Relaxed structures: InGaO3

One point defect at a time was put into InGaO3: Ga vacancy; In vacancy. The perfect cell has 40 atoms. Its lattice was held, and the atoms relaxed.

A neutral Ga vacancy in InGaO3 (R3c), 40-atom cell, spin-polarized, relaxed in LDA (VASP):
{"group": "R3", "cell": {"a": 10.443, "c": 13.655}, "sites": [["Ga", "3a", 0, 0, 0.9883], ["Ga", "9b", 0.0019, 0.5021, 0.4914], ["Ga", "9b", 0.0067, 0.506, 0.9895], ["In", "3a", 0, 0, 0.2073], ["In", "3a", 0, 0, 0.6921], ["In", "9b", 0.0023, 0.5001, 0.71], ["In", "9b", 0.0072, 0.5017, 0.2083], ["O", "9b", 0.0243, 0.3509, 0.4284], ["O", "9b", 0.0253, 0.1759, 0.9254], ["O", "9b", 0.0274, 0.6786, 0.9216], ["O", "9b", 0.0327, 0.8371, 0.4211], ["O", "9b", 0.1507, 0.6737, 0.4241], ["O", "9b", 0.152, 0.4731, 0.9264], ["O", "9b", 0.158, 0.1373, 0.091], ["O", "9b", 0.172, 0.0248, 0.5976]]}

A neutral In vacancy in InGaO3 (R3c), 40-atom cell, spin-polarized, relaxed in LDA (VASP):
{"group": "R3", "cell": {"a": 10.443, "c": 13.655}, "sites": [["Ga", "3a", 0, 0, 0.0075], ["Ga", "3a", 0, 0, 0.4904], ["Ga", "9b", 0.1669, 0.8327, 0.3228], ["Ga", "9b", 0.1691, 0.8264, 0.8238], ["In", "3a", 0, 0, 0.7107], ["In", "9b", 0.1672, 0.3361, 0.5425], ["In", "9b", 0.1687, 0.8313, 0.0431], ["O", "9b", 0.0275, 0.6733, 0.9226], ["O", "9b", 0.0286, 0.1723, 0.9255], ["O", "9b", 0.0289, 0.3542, 0.4253], ["O", "9b", 0.0315, 0.8547, 0.4239], ["O", "9b", 0.1317, 0.4521, 0.9245], ["O", "9b", 0.1463, 0.6746, 0.4248], ["O", "9b", 0.1555, 0.0172, 0.5911], ["O", "9b", 0.1629, 0.1454, 0.0854]]}
